Relaxed structures: Mn4ZnGaC2

Films of Mn4ZnGaC2 with (11-20) faces were cut to different thicknesses. Each has the bulk's composition, and bare surfaces. The in-plane lattice was held at the bulk's, and all atoms relaxed.

The (11-20) surface of Mn4ZnGaC2 (P-6m2), 4.3 Å film, spin-polarized, relaxed in PBEsol:
24
Lattice="12.2388 0 0 0 4.9191 0 0 0 15.84" pbc="T T F"
Ga 6.119 0.978 6.55
C 3.078 4.091 6.482
C 9.161 4.091 6.482
Mn 2.001 0.668 6.607
Mn 10.238 0.668 6.607
Mn 4.154 2.579 6.621
Mn 8.085 2.579 6.621
Zn 0 2.326 6.659
Mn 4.076 0.05 7.92
Mn 8.163 0.05 7.92
C 3.047 1.641 7.92
C 9.192 1.641 7.92
Mn 2.134 3.28 7.92
Mn 10.105 3.28 7.92
Ga 6.119 3.541 7.92
Zn 0 4.667 7.92
Mn 2.001 0.668 9.233
Mn 10.238 0.668 9.233
Zn 0 2.326 9.182
Mn 4.154 2.579 9.219
Mn 8.085 2.579 9.219
Ga 6.119 0.978 9.29
C 3.078 4.091 9.358
C 9.161 4.091 9.358

The (11-20) surface of Mn4ZnGaC2 (P-6m2), 4.3 Å film, spin-polarized, relaxed in r2SCAN (doubtful):
24
Lattice="12.6429 0 0 0 4.9734 0 0 0 15.84" pbc="T T F"
Mn 2.038 0.721 6.537
Mn 10.605 0.721 6.537
Ga 6.321 0.975 6.549
Mn 4.323 2.59 6.533
Mn 8.32 2.59 6.533
C 3.164 4.134 6.484
C 9.479 4.134 6.484
Zn 0 2.334 6.655
Mn 4.198 0.049 7.92
Mn 8.445 0.049 7.92
C 3.178 1.66 7.92
C 9.465 1.66 7.92
Mn 2.184 3.297 7.92
Mn 10.459 3.297 7.92
Ga 6.321 3.592 7.92
Zn 0 4.704 7.92
Zn 0 2.334 9.185
Mn 2.038 0.721 9.303
Mn 10.605 0.721 9.303
Ga 6.321 0.975 9.291
Mn 4.323 2.59 9.307
Mn 8.32 2.59 9.307
C 3.164 4.134 9.356
C 9.479 4.134 9.356

The (11-20) surface of Mn4ZnGaC2 (P-6m2), 5.7 Å film, spin-polarized, relaxed in PBEsol:
32
Lattice="12.2388 0 0 0 4.9191 0 0 0 17.26" pbc="T T F"
C 3.064 4.086 6.496
C 9.175 4.086 6.496
Mn 2.038 0.699 6.614
Mn 10.201 0.699 6.614
Ga 6.119 0.989 6.581
Mn 4.145 2.573 6.637
Mn 8.093 2.573 6.637
Zn 0 2.267 6.829
Zn 0 4.737 7.817
Mn 4.106 0.032 7.871
Mn 8.133 0.032 7.871
C 3.078 1.651 7.913
C 9.161 1.651 7.913
Mn 2.099 3.273 7.904
Mn 10.139 3.273 7.904
Ga 6.119 3.452 7.854
C 3.078 4.111 9.347
C 9.161 4.111 9.347
Mn 2.099 0.813 9.356
Mn 10.139 0.813 9.356
Ga 6.119 0.992 9.406
Zn 0 2.278 9.443
Mn 4.106 2.492 9.389
Mn 8.133 2.492 9.389
Zn 0 4.726 10.431
Mn 4.145 0.114 10.623
Mn 8.093 0.114 10.623
Mn 2.038 3.159 10.646
Mn 10.201 3.159 10.646
Ga 6.119 3.449 10.679
C 3.064 1.626 10.764
C 9.175 1.626 10.764

The (11-20) surface of Mn4ZnGaC2 (P-6m2), 5.7 Å film, spin-polarized, relaxed in r2SCAN (doubtful):
32
Lattice="12.6429 0 0 0 4.9734 0 0 0 17.26" pbc="T T F"
Mn 2.067 0.744 6.48
Mn 10.576 0.744 6.48
Mn 4.273 2.571 6.488
Mn 8.37 2.571 6.488
C 3.16 4.136 6.46
C 9.483 4.136 6.46
Ga 6.321 1.009 6.689
Zn 0 2.282 6.932
Zn 0 4.773 7.677
Ga 6.321 3.5 7.753
Mn 4.235 0.031 7.885
Mn 8.408 0.031 7.885
C 3.171 1.664 7.866
C 9.471 1.664 7.866
Mn 2.16 3.307 7.899
Mn 10.483 3.307 7.899
Mn 2.16 0.821 9.361
Mn 10.483 0.821 9.361
Mn 4.235 2.518 9.375
Mn 8.408 2.518 9.375
C 3.171 4.15 9.394
C 9.471 4.15 9.394
Ga 6.321 1.013 9.507
Zn 0 2.286 9.583
Zn 0 4.769 10.328
Ga 6.321 3.495 10.571
Mn 4.273 0.085 10.772
Mn 8.37 0.085 10.772
C 3.16 1.649 10.8
C 9.483 1.649 10.8
Mn 2.067 3.231 10.78
Mn 10.576 3.231 10.78

The (11-20) surface of Mn4ZnGaC2 (P-6m2), 7.1 Å film, spin-polarized, relaxed in PBEsol:
40
Lattice="12.2388 0 0 0 4.9191 0 0 0 18.68" pbc="T T F"
C 3.051 4.087 6.479
C 9.188 4.087 6.479
Mn 2.022 0.692 6.608
Mn 10.217 0.692 6.608
Ga 6.119 0.987 6.557
Mn 4.114 2.564 6.601
Mn 8.125 2.564 6.601
Zn 0 2.306 6.781
Ga 6.119 3.412 7.835
Mn 4.107 0.021 7.866
Mn 8.132 0.021 7.866
C 3.069 1.646 7.905
C 9.17 1.646 7.905
Mn 2.099 3.286 7.911
Mn 10.14 3.286 7.911
Zn 0 4.787 7.965
Mn 2.084 0.812 9.34
Ga 6.119 0.847 9.34
Mn 10.154 0.812 9.34
Zn 0 2.416 9.34
Mn 4.13 2.455 9.34
Mn 8.109 2.455 9.34
C 3.105 4.109 9.34
C 9.134 4.109 9.34
Zn 0 4.787 10.715
Mn 4.107 0.021 10.814
Mn 8.132 0.021 10.814
C 3.069 1.646 10.775
C 9.17 1.646 10.775
Mn 2.099 3.286 10.769
Mn 10.14 3.286 10.769
Ga 6.119 3.412 10.845
Zn 0 2.306 11.899
Mn 2.022 0.692 12.072
Mn 10.217 0.692 12.072
Ga 6.119 0.987 12.123
Mn 4.114 2.564 12.079
Mn 8.125 2.564 12.079
C 3.051 4.087 12.202
C 9.188 4.087 12.202

The (11-20) surface of Mn4ZnGaC2 (P-6m2), 7.1 Å film, spin-polarized, relaxed in r2SCAN (doubtful):
40
Lattice="12.6429 0 0 0 4.9734 0 0 0 18.68" pbc="T T F"
Mn 2.004 0.735 6.523
Mn 10.639 0.735 6.523
Mn 4.268 2.579 6.504
Mn 8.375 2.579 6.504
C 3.131 4.131 6.459
C 9.512 4.131 6.459
Ga 6.321 0.995 6.627
Zn 0 2.36 6.77
Mn 4.219 0.017 7.832
Mn 8.424 0.017 7.832
Ga 6.321 3.485 7.769
C 3.176 1.658 7.855
C 9.466 1.658 7.855
Mn 2.141 3.295 7.884
Mn 10.502 3.295 7.884
Zn 0 4.835 7.986
Mn 2.153 0.819 9.34
Ga 6.321 0.825 9.34
Mn 10.49 0.819 9.34
Zn 0 2.4 9.34
Mn 4.301 2.505 9.34
Mn 8.342 2.505 9.34
C 3.197 4.148 9.34
C 9.446 4.148 9.34
Zn 0 4.835 10.694
Mn 4.219 0.017 10.848
Mn 8.424 0.017 10.848
C 3.176 1.658 10.825
C 9.466 1.658 10.825
Mn 2.141 3.295 10.796
Mn 10.502 3.295 10.796
Ga 6.321 3.485 10.911
Zn 0 2.36 11.91
Ga 6.321 0.995 12.053
Mn 2.004 0.735 12.157
Mn 10.639 0.735 12.157
Mn 4.268 2.579 12.176
Mn 8.375 2.579 12.176
C 3.131 4.131 12.221
C 9.512 4.131 12.221
